Crystal record: CaMgH2N2 (Pnnm)

CaMgH2N2 was built from MgHN (Ama2) by replacing 50% of the Mg by Ca in an ordered pattern.

Method
HSE06: hybrid DFT (our DFT code), gave the structure
r2SCAN: meta-GGA DFT (our DFT code), relaxed for itself
RPA@r2SCAN: random-phase approximation (VASP), at the HSE06 geometry

Computing times, on virtual CPUs of a shared AMD EPYC server
Method | k-points | One run
HSE06 (our DFT code) | 5×5×4 | 54 s on 1 CPU
r2SCAN (our DFT code) | 5×5×4 | 20 s on 1 CPU
RPA@r2SCAN (VASP) | n/a | not given
One run is the wall time to compute the 12-atom cell from scratch, at fixed geometry with those k-points, plus any analysis of its bands, orbitals and charges, which differs between methods. The RPA's time for a cell covers about twenty starts of its program, on the primitive cell and several k-meshes, which count as one run.

The cell's proportions changed by 51% as it relaxed. A machine-learned potential finds that this structure, once disturbed, distorts and gains at least 10 meV per atom. The RPA's numerical error is about 5 meV per atom in a crystal with a clear gap and 15 in one without, or at times three times that, so it doesn't resolve smaller differences.

Properties
Property | Method and value
Band gap (eV) | HSE06 gives 3.80, r2SCAN gives 3.20
Formation energy (eV/atom) | HSE06 gives −0.605, r2SCAN gives −0.720, RPA@r2SCAN gives −0.653
Volume per atom (Å³) | HSE06 gives 9.41, r2SCAN gives 9.43
Harmonic-mean electron mass (m_e) | r2SCAN gives 0.300

In HSE06 the gap is direct in this ordered cell. The cohesive energies that follow leave out zero-point motion and spin-orbit coupling. Auxiliary-field quantum Monte Carlo (AFQMC, in our DFT code with VASP) gives a cohesive energy of 3.66 ± 0.08 eV/atom at the HSE06 geometry, while PBEsol gives 3.91, r2SCAN gives 3.73, Hartree-Fock gives 2.12 and the RPA on Hartree-Fock's orbitals gives 3.36.

Stability
At 0 K, HSE06 finds it unstable, with imaginary vibration at the zone centre (down to 131i cm⁻¹).

Structure
The crystal is orthorhombic (Pnnm). Its primitive cell in POSCAR format:
CaMgH2N2
1.0
0 0 3.4828
0 -5.3868 0
6.0214 0 0
H N Ca Mg
4 4 2 2
Direct
0.4045 0.0469 0.254
0.9045 0.5469 0.246
0.4045 0.9531 0.746
0.9045 0.4531 0.754
0.4045 0.8573 0.2739
0.9045 0.3573 0.2261
0.4045 0.1427 0.7261
0.9045 0.6427 0.7739
0.9045 0 0
0.4045 0.5 0.5
0.4045 0.5 0
0.9045 0 0.5